Mg2SnS2Te (I4/mmm)

Mg2SnS2Te was derived from Pb2SnS2Te (I4/mmm; itself made from PbS by substitution) by replacing Pb by Mg.

Structure relaxed by r2SCAN in the program VASP. Relaxed separately: PBEsol (VASP), the machine-learned potential PET-MAD-S 1.6 and rMS-RPBEl (VASP).

Computing times, on virtual CPUs of a shared AMD EPYC server
Method | k-points | One run
r2SCAN (VASP) | 9×9×9 | 4.8 min on 2 CPUs
PBEsol (VASP) | 9×9×9 | 3.7 min on 1 CPU
rMS-RPBEl (VASP) | 9×9×9 | 4.4 min on 2 CPUs
HSE06 (VASP) | 8×8×8 | 27 min on 16 CPUs
PET-MAD-S 1.6 | n/a | under 1 s on 1 CPU
One run is the wall time to compute the 6-atom cell from scratch, at fixed geometry with those k-points, plus any analysis of its bands, orbitals and charges, which differs between methods. HSE06 (VASP) takes its exact exchange from every second k-point along each axis.

A machine-learned potential finds that this structure, once disturbed, distorts and gains at least 109 meV per atom. Spin-orbit coupling is left out of the properties listed below, though the crystal holds Te. The formation energy's elemental references include the S8 molecule. rMS-RPBEl is a regularised meta-GGA “made simple”, meant for molecules on metals. rMS-RPBEl typically makes a semiconductor's gap 0.8 eV too narrow.

data_Mg2SnS2Te
_symmetry_space_group_name_H-M 'I4/mmm'
_symmetry_Int_Tables_number 139
_cell_length_a 4.149
_cell_length_b 4.149
_cell_length_c 16.451
_cell_angle_alpha 90
_cell_angle_beta 90
_cell_angle_gamma 90
loop_
_atom_site_label
_atom_site_fract_x
_atom_site_fract_y
_atom_site_fract_z
S1 0 0 0.1734
Sn1 0 0 0
Te1 0 0 0.5
Mg1 0 0 0.3217

Mg has 5 S at 2.44 to 2.93 and 1 Te at 2.93 Å; Sn has 2 S at 2.85 and 4 Te at 2.93 Å.

At 0 K, PET-MAD-S 1.6 finds it unstable, with imaginary vibration at the zone centre (down to 138i cm⁻¹).

Property | r2SCAN | PBEsol | PET-MAD-S 1.6 | rMS-RPBEl
Band gap (eV) | 0.08 | 0.00 | n/a | 0.00
Formation energy (eV/atom) | −0.907 | −0.816 | −0.945 | −0.770
Volume per atom (Å³) | 23.59 | 23.09 | 23.57 | 23.91

The r2SCAN gap is so narrow that the bands may be crossed or inverted.